Relaxed structures: InB7N8

In InB7N8, every B atom was replaced by P or Ga. Each began in the structure of InB7N8, and the atoms and the lattice relaxed within its symmetry.

InGa7N8 (Cmm2), unstable to distortion according to a learned potential, relaxed in rev-vdW-DF2 (VASP):
{"group": "Cmm2", "cell": {"a": 6.745, "b": 9.688, "c": 5.831}, "sites": [["Ga", "2b", 0, 0.5, 0.3332], ["Ga", "4c", 0.25, 0.25, 0.164], ["Ga", "4d", 0.2435, 0.5, 0.8328], ["Ga", "4e", 0, 0.248, 0.6694], ["In", "2a", 0, 0, 0.3343], ["N", "2a", 0, 0, 0.6947], ["N", "2b", 0, 0.5, 0.6605], ["N", "4c", 0.25, 0.25, 0.8319], ["N", "4d", 0.2324, 0.5, 0.1562], ["N", "4e", 0, 0.2487, 0.3343]]}
